Relaxed structures: GaInAsSb

Biaxial strain was applied to GaInAsSb in the (11-20) plane. Positive strain is tensile. Indices refer to the conventional cell of the ordered crystal (P3m1). The atoms and the rest of the lattice relaxed, so that the only stress is the imposed one.

GaInAsSb (P3m1), relaxed in rVV10 (VASP):
{"group": "P3m1", "cell": {"a": 4.414, "c": 21.657}, "sites": [["As", "1a", 0, 0, 0.7212], ["As", "1b", "1/3", "2/3", 0.8702], ["As", "1c", "2/3", "1/3", 0.5558], ["Ga", "1a", 0, 0, 0.8374], ["Ga", "1b", "1/3", "2/3", 0.9861], ["Ga", "1c", "2/3", "1/3", 0.1527], ["In", "1a", 0, 0, 0.3271], ["In", "1b", "1/3", "2/3", 0.5146], ["In", "1c", "2/3", "1/3", 0.6805], ["Sb", "1a", 0, 0, 0.1949], ["Sb", "1b", "1/3", "2/3", 0.3815], ["Sb", "1c", "2/3", "1/3", 0.0281]]}

GaInAsSb (P3m1), relaxed in BEEF-vdW (VASP):
{"group": "P3m1", "cell": {"a": 4.417, "c": 21.68}, "sites": [["As", "1a", 0, 0, 0.7214], ["As", "1b", "1/3", "2/3", 0.8704], ["As", "1c", "2/3", "1/3", 0.5559], ["Ga", "1a", 0, 0, 0.8374], ["Ga", "1b", "1/3", "2/3", 0.986], ["Ga", "1c", "2/3", "1/3", 0.1524], ["In", "1a", 0, 0, 0.3271], ["In", "1b", "1/3", "2/3", 0.5147], ["In", "1c", "2/3", "1/3", 0.6807], ["Sb", "1a", 0, 0, 0.1947], ["Sb", "1b", "1/3", "2/3", 0.3814], ["Sb", "1c", "2/3", "1/3", 0.0279]]}

GaInAsSb (P3m1), relaxed in PBE0+SOC (our DFT code):
{"group": "P3m1", "cell": {"a": 4.322, "c": 21.259}, "sites": [["As", "1a", 0, 0, 0.721], ["As", "1b", "1/3", "2/3", 0.8704], ["As", "1c", "2/3", "1/3", 0.5555], ["Ga", "1a", 0, 0, 0.8372], ["Ga", "1b", "1/3", "2/3", 0.9863], ["Ga", "1c", "2/3", "1/3", 0.1529], ["In", "1a", 0, 0, 0.3273], ["In", "1b", "1/3", "2/3", 0.5143], ["In", "1c", "2/3", "1/3", 0.6801], ["Sb", "1a", 0, 0, 0.1952], ["Sb", "1b", "1/3", "2/3", 0.3815], ["Sb", "1c", "2/3", "1/3", 0.0283]]}

GaInAsSb (P3m1), relaxed in LDA (CP2K):
{"group": "P3m1", "cell": {"a": 4.28, "c": 21.012}, "sites": [["As", "1a", 0, 0, 0.7215], ["As", "1b", "1/3", "2/3", 0.8702], ["As", "1c", "2/3", "1/3", 0.5557], ["Ga", "1a", 0, 0, 0.8377], ["Ga", "1b", "1/3", "2/3", 0.9863], ["Ga", "1c", "2/3", "1/3", 0.1526], ["In", "1a", 0, 0, 0.3268], ["In", "1b", "1/3", "2/3", 0.5144], ["In", "1c", "2/3", "1/3", 0.6806], ["Sb", "1a", 0, 0, 0.1947], ["Sb", "1b", "1/3", "2/3", 0.3813], ["Sb", "1c", "2/3", "1/3", 0.0281]]}

GaInAsSb (P3m1), -0.75% biaxial strain in the (11-20) plane, relaxed in r2SCAN (our DFT code):
{"group": "Cm", "cell": {"a": 7.439, "b": 4.351, "c": 21.1, "beta": 90.0}, "sites": [["As", "2a", 0.0008, 0, 0.8701], ["As", "2a", 0.1668, 0.5, 0.7214], ["As", "2a", 0.3334, 0, 0.5557], ["Ga", "2a", 0.1669, 0.5, 0.8375], ["Ga", "2a", 0.3333, 0, 0.1527], ["Ga", "2a", 0.4999, 0.5, 0.9862], ["In", "2a", 0.1648, 0.5, 0.3273], ["In", "2a", 0.332, 0, 0.6806], ["In", "2a", 0.4987, 0.5, 0.5147], ["Sb", "2a", 0.0008, 0, 0.3814], ["Sb", "2a", 0.168, 0.5, 0.1945], ["Sb", "2a", 0.3346, 0, 0.0278]]}

GaInAsSb (P3m1), -0.75% biaxial strain in the (11-20) plane, relaxed in PBEsol (our DFT code):
{"group": "Cm", "cell": {"a": 7.413, "b": 4.334, "c": 21.018, "beta": 90.0}, "sites": [["As", "2a", 0.0007, 0, 0.8697], ["As", "2a", 0.1666, 0.5, 0.7213], ["As", "2a", 0.3333, 0, 0.5558], ["Ga", "2a", 0.1667, 0.5, 0.8378], ["Ga", "2a", 0.3333, 0, 0.1525], ["Ga", "2a", 0.4998, 0.5, 0.986], ["In", "2a", 0.1659, 0.5, 0.327], ["In", "2a", 0.3318, 0, 0.6809], ["In", "2a", 0.4985, 0.5, 0.5151], ["Sb", "2a", 0.001, 0, 0.3817], ["Sb", "2a", 0.1679, 0.5, 0.1945], ["Sb", "2a", 0.3344, 0, 0.0277]]}

GaInAsSb (P3m1), -0.75% biaxial strain in the (11-20) plane, relaxed in PBE0+SOC (our DFT code):
{"group": "Cm", "cell": {"a": 7.43, "b": 4.338, "c": 21.099, "beta": 90.0}, "sites": [["As", "2a", 0.0005, 0, 0.8701], ["As", "2a", 0.1668, 0.5, 0.7209], ["As", "2a", 0.3335, 0, 0.5554], ["Ga", "2a", 0.1668, 0.5, 0.8374], ["Ga", "2a", 0.3334, 0, 0.153], ["Ga", "2a", 0.4998, 0.5, 0.9864], ["In", "2a", 0.1666, 0.5, 0.3274], ["In", "2a", 0.3322, 0, 0.6803], ["In", "2a", 0.4989, 0.5, 0.5145], ["Sb", "2a", 0.0005, 0, 0.3814], ["Sb", "2a", 0.1673, 0.5, 0.195], ["Sb", "2a", 0.3338, 0, 0.0282]]}

GaInAsSb (P3m1), -0.75% biaxial strain in the (11-20) plane, relaxed in LDA (CP2K):
{"group": "Cm", "cell": {"a": 7.358, "b": 4.302, "c": 20.855, "beta": 90.0}, "sites": [["As", "2a", 0.0007, 0, 0.87], ["As", "2a", 0.1666, 0.5, 0.7213], ["As", "2a", 0.3333, 0, 0.5555], ["Ga", "2a", 0.1667, 0.5, 0.8379], ["Ga", "2a", 0.3333, 0, 0.1527], ["Ga", "2a", 0.4999, 0.5, 0.9865], ["In", "2a", 0.1657, 0.5, 0.327], ["In", "2a", 0.3318, 0, 0.6807], ["In", "2a", 0.4985, 0.5, 0.5145], ["Sb", "2a", 0.0009, 0, 0.3813], ["Sb", "2a", 0.1679, 0.5, 0.1945], ["Sb", "2a", 0.3345, 0, 0.0279]]}

GaInAsSb (P3m1), +0.75% biaxial strain in the (11-20) plane, relaxed in r2SCAN (our DFT code):
{"group": "Cm", "cell": {"a": 7.552, "b": 4.305, "c": 21.418, "beta": 90.0}, "sites": [["As", "2a", 0.0006, 0, 0.1293], ["As", "2a", 0.1668, 0.5, 0.444], ["As", "2a", 0.3336, 0, 0.2783], ["Ga", "2a", 0.1665, 0.5, 0.8476], ["Ga", "2a", 0.3336, 0, 0.1629], ["Ga", "2a", 0.4998, 0.5, 0.0141], ["In", "2a", 0.1656, 0.5, 0.3197], ["In", "2a", 0.3317, 0, 0.6729], ["In", "2a", 0.4989, 0.5, 0.4857], ["Sb", "2a", 0.0009, 0, 0.6185], ["Sb", "2a", 0.1676, 0.5, 0.9718], ["Sb", "2a", 0.3345, 0, 0.8052]]}

GaInAsSb (P3m1), +0.75% biaxial strain in the (11-20) plane, relaxed in PBEsol (our DFT code):
{"group": "Cm", "cell": {"a": 7.525, "b": 4.291, "c": 21.336, "beta": 90.0}, "sites": [["As", "2a", 0.0006, 0, 0.1298], ["As", "2a", 0.1667, 0.5, 0.4439], ["As", "2a", 0.3334, 0, 0.2783], ["Ga", "2a", 0.1665, 0.5, 0.8478], ["Ga", "2a", 0.3334, 0, 0.1626], ["Ga", "2a", 0.4998, 0.5, 0.0143], ["In", "2a", 0.1654, 0.5, 0.3194], ["In", "2a", 0.3327, 0, 0.6733], ["In", "2a", 0.4987, 0.5, 0.4853], ["Sb", "2a", 0.0009, 0, 0.6183], ["Sb", "2a", 0.1676, 0.5, 0.972], ["Sb", "2a", 0.3343, 0, 0.8052]]}

GaInAsSb (P3m1), +0.75% biaxial strain in the (11-20) plane, relaxed in PBE0+SOC (our DFT code):
{"group": "Cm", "cell": {"a": 7.542, "b": 4.308, "c": 21.418, "beta": 90.0}, "sites": [["As", "2a", 0.0003, 0, 0.1294], ["As", "2a", 0.1668, 0.5, 0.4443], ["As", "2a", 0.3335, 0, 0.2789], ["Ga", "2a", 0.1667, 0.5, 0.8472], ["Ga", "2a", 0.3335, 0, 0.163], ["Ga", "2a", 0.4998, 0.5, 0.0137], ["In", "2a", 0.1658, 0.5, 0.32], ["In", "2a", 0.3333, 0, 0.6728], ["In", "2a", 0.4991, 0.5, 0.4858], ["Sb", "2a", 0.0003, 0, 0.6185], ["Sb", "2a", 0.167, 0.5, 0.9715], ["Sb", "2a", 0.3339, 0, 0.8047]]}

GaInAsSb (P3m1), +0.75% biaxial strain in the (11-20) plane, relaxed in LDA (CP2K):
{"group": "Cm", "cell": {"a": 7.469, "b": 4.259, "c": 21.17, "beta": 90.0}, "sites": [["As", "2a", 0.0007, 0, 0.1295], ["As", "2a", 0.1667, 0.5, 0.4442], ["As", "2a", 0.3334, 0, 0.2783], ["Ga", "2a", 0.1665, 0.5, 0.8476], ["Ga", "2a", 0.3334, 0, 0.1624], ["Ga", "2a", 0.4997, 0.5, 0.0138], ["In", "2a", 0.1653, 0.5, 0.3196], ["In", "2a", 0.3327, 0, 0.6733], ["In", "2a", 0.4987, 0.5, 0.4858], ["Sb", "2a", 0.001, 0, 0.6186], ["Sb", "2a", 0.1675, 0.5, 0.9717], ["Sb", "2a", 0.3343, 0, 0.8052]]}

GaInAsSb (P3m1), +1.5% biaxial strain in the (11-20) plane, relaxed in r2SCAN (our DFT code):
{"group": "Cm", "cell": {"a": 7.608, "b": 4.287, "c": 21.578, "beta": 90.0}, "sites": [["As", "2a", 0.0011, 0, 0.1291], ["As", "2a", 0.167, 0.5, 0.4438], ["As", "2a", 0.3339, 0, 0.2781], ["Ga", "2a", 0.1662, 0.5, 0.8477], ["Ga", "2a", 0.3339, 0, 0.1631], ["Ga", "2a", 0.4995, 0.5, 0.0142], ["In", "2a", 0.1647, 0.5, 0.3199], ["In", "2a", 0.3308, 0, 0.673], ["In", "2a", 0.498, 0.5, 0.4859], ["Sb", "2a", 0.0014, 0, 0.6185], ["Sb", "2a", 0.1683, 0.5, 0.9717], ["Sb", "2a", 0.3351, 0, 0.8051]]}

GaInAsSb (P3m1), +1.5% biaxial strain in the (11-20) plane, relaxed in PBEsol (our DFT code):
{"group": "Cm", "cell": {"a": 7.581, "b": 4.272, "c": 21.495, "beta": 90.0}, "sites": [["As", "2a", 0.0012, 0, 0.1295], ["As", "2a", 0.1667, 0.5, 0.4438], ["As", "2a", 0.3335, 0, 0.2782], ["Ga", "2a", 0.1663, 0.5, 0.8479], ["Ga", "2a", 0.3336, 0, 0.1627], ["Ga", "2a", 0.4995, 0.5, 0.0143], ["In", "2a", 0.1643, 0.5, 0.3196], ["In", "2a", 0.3319, 0, 0.6733], ["In", "2a", 0.4975, 0.5, 0.4856], ["Sb", "2a", 0.0018, 0, 0.6183], ["Sb", "2a", 0.1683, 0.5, 0.9718], ["Sb", "2a", 0.3352, 0, 0.805]]}

GaInAsSb (P3m1), +1.5% biaxial strain in the (11-20) plane, relaxed in rVV10 (VASP):
{"group": "Cm", "cell": {"a": 7.76, "b": 4.374, "c": 21.984, "beta": 90.0}, "sites": [["As", "2a", 0.001, 0, 0.1293], ["As", "2a", 0.1671, 0.5, 0.444], ["As", "2a", 0.3338, 0, 0.2784], ["Ga", "2a", 0.1661, 0.5, 0.8477], ["Ga", "2a", 0.3337, 0, 0.1628], ["Ga", "2a", 0.4994, 0.5, 0.0141], ["In", "2a", 0.1648, 0.5, 0.3197], ["In", "2a", 0.3317, 0, 0.6731], ["In", "2a", 0.4982, 0.5, 0.4857], ["Sb", "2a", 0.0014, 0, 0.6185], ["Sb", "2a", 0.1681, 0.5, 0.9717], ["Sb", "2a", 0.3348, 0, 0.8049]]}

GaInAsSb (P3m1), +1.5% biaxial strain in the (11-20) plane, relaxed in BEEF-vdW (VASP):
{"group": "Cm", "cell": {"a": 7.766, "b": 4.381, "c": 22.001, "beta": 90.0}, "sites": [["As", "2a", 0.0014, 0, 0.1292], ["As", "2a", 0.1661, 0.5, 0.4438], ["As", "2a", 0.3334, 0, 0.2783], ["Ga", "2a", 0.0003, 0, 0.0142], ["Ga", "2a", 0.1669, 0.5, 0.8479], ["Ga", "2a", 0.3343, 0, 0.1628], ["In", "2a", 0.1644, 0.5, 0.3195], ["In", "2a", 0.3313, 0, 0.6731], ["In", "2a", 0.4972, 0.5, 0.4855], ["Sb", "2a", 0.0007, 0, 0.6186], ["Sb", "2a", 0.1687, 0.5, 0.9719], ["Sb", "2a", 0.3352, 0, 0.8051]]}

GaInAsSb (P3m1), +1.5% biaxial strain in the (11-20) plane, relaxed in PBE0+SOC (our DFT code):
{"group": "Cm", "cell": {"a": 7.599, "b": 4.291, "c": 21.578, "beta": 90.0}, "sites": [["As", "2a", 0.0008, 0, 0.1292], ["As", "2a", 0.1672, 0.5, 0.4442], ["As", "2a", 0.3339, 0, 0.2787], ["Ga", "2a", 0.1664, 0.5, 0.8473], ["Ga", "2a", 0.3338, 0, 0.1632], ["Ga", "2a", 0.4995, 0.5, 0.0138], ["In", "2a", 0.1651, 0.5, 0.3202], ["In", "2a", 0.3322, 0, 0.6729], ["In", "2a", 0.4983, 0.5, 0.486], ["Sb", "2a", 0.0008, 0, 0.6185], ["Sb", "2a", 0.1677, 0.5, 0.9714], ["Sb", "2a", 0.3345, 0, 0.8046]]}

GaInAsSb (P3m1), +1.5% biaxial strain in the (11-20) plane, relaxed in LDA (CP2K):
{"group": "Cm", "cell": {"a": 7.525, "b": 4.24, "c": 21.328, "beta": 90.0}, "sites": [["As", "2a", 0.0013, 0, 0.1292], ["As", "2a", 0.1669, 0.5, 0.4441], ["As", "2a", 0.3336, 0, 0.2782], ["Ga", "2a", 0.1663, 0.5, 0.8476], ["Ga", "2a", 0.3336, 0, 0.1626], ["Ga", "2a", 0.4994, 0.5, 0.0138], ["In", "2a", 0.1643, 0.5, 0.3198], ["In", "2a", 0.3319, 0, 0.6734], ["In", "2a", 0.4977, 0.5, 0.4861], ["Sb", "2a", 0.0018, 0, 0.6187], ["Sb", "2a", 0.1682, 0.5, 0.9715], ["Sb", "2a", 0.3351, 0, 0.805]]}

GaInAsSb (P3m1), +1.5% biaxial strain in the (11-20) plane, other dimensions held, relaxed in r2SCAN (our DFT code):
{"group": "Cm", "cell": {"a": 7.608, "b": 4.328, "c": 21.578, "beta": 90.0}, "sites": [["As", "2a", 0.0007, 0, 0.1292], ["As", "2a", 0.1669, 0.5, 0.444], ["As", "2a", 0.3337, 0, 0.2783], ["Ga", "2a", 0.1663, 0.5, 0.8475], ["Ga", "2a", 0.3337, 0, 0.1631], ["Ga", "2a", 0.4997, 0.5, 0.0141], ["In", "2a", 0.1656, 0.5, 0.3198], ["In", "2a", 0.3315, 0, 0.6727], ["In", "2a", 0.4988, 0.5, 0.4858], ["Sb", "2a", 0.001, 0, 0.6187], ["Sb", "2a", 0.1677, 0.5, 0.9718], ["Sb", "2a", 0.3344, 0, 0.8051]]}

GaInAsSb (P3m1), +1.5% biaxial strain in the (11-20) plane, other dimensions held, relaxed in PBEsol (our DFT code):
{"group": "Cm", "cell": {"a": 7.581, "b": 4.312, "c": 21.495, "beta": 90.0}, "sites": [["As", "2a", 0.0007, 0, 0.1296], ["As", "2a", 0.1668, 0.5, 0.4439], ["As", "2a", 0.3335, 0, 0.2784], ["Ga", "2a", 0.1664, 0.5, 0.8478], ["Ga", "2a", 0.3335, 0, 0.1627], ["Ga", "2a", 0.4997, 0.5, 0.0143], ["In", "2a", 0.1653, 0.5, 0.3195], ["In", "2a", 0.3324, 0, 0.6731], ["In", "2a", 0.4986, 0.5, 0.4854], ["Sb", "2a", 0.001, 0, 0.6184], ["Sb", "2a", 0.1676, 0.5, 0.9719], ["Sb", "2a", 0.3344, 0, 0.8051]]}

GaInAsSb (P3m1), +1.5% biaxial strain in the (11-20) plane, other dimensions held, relaxed in PBE0+SOC (our DFT code):
{"group": "Cm", "cell": {"a": 7.599, "b": 4.322, "c": 21.578, "beta": 90.0}, "sites": [["As", "2a", 0.0004, 0, 0.1292], ["As", "2a", 0.167, 0.5, 0.4443], ["As", "2a", 0.3337, 0, 0.2789], ["Ga", "2a", 0.1666, 0.5, 0.8472], ["Ga", "2a", 0.3336, 0, 0.1632], ["Ga", "2a", 0.4997, 0.5, 0.0137], ["In", "2a", 0.1656, 0.5, 0.3201], ["In", "2a", 0.333, 0, 0.6727], ["In", "2a", 0.4988, 0.5, 0.4859], ["Sb", "2a", 0.0004, 0, 0.6187], ["Sb", "2a", 0.1671, 0.5, 0.9715], ["Sb", "2a", 0.3339, 0, 0.8046]]}

GaInAsSb (P3m1), +1.5% biaxial strain in the (11-20) plane, other dimensions held, relaxed in LDA (CP2K):
{"group": "Cm", "cell": {"a": 7.525, "b": 4.28, "c": 21.328, "beta": 90.0}, "sites": [["As", "2a", 0.0007, 0, 0.1293], ["As", "2a", 0.1668, 0.5, 0.4442], ["As", "2a", 0.3335, 0, 0.2784], ["Ga", "2a", 0.1664, 0.5, 0.8476], ["Ga", "2a", 0.3335, 0, 0.1626], ["Ga", "2a", 0.4997, 0.5, 0.0138], ["In", "2a", 0.1653, 0.5, 0.3197], ["In", "2a", 0.3324, 0, 0.6732], ["In", "2a", 0.4987, 0.5, 0.4859], ["Sb", "2a", 0.001, 0, 0.6188], ["Sb", "2a", 0.1676, 0.5, 0.9717], ["Sb", "2a", 0.3343, 0, 0.8051]]}
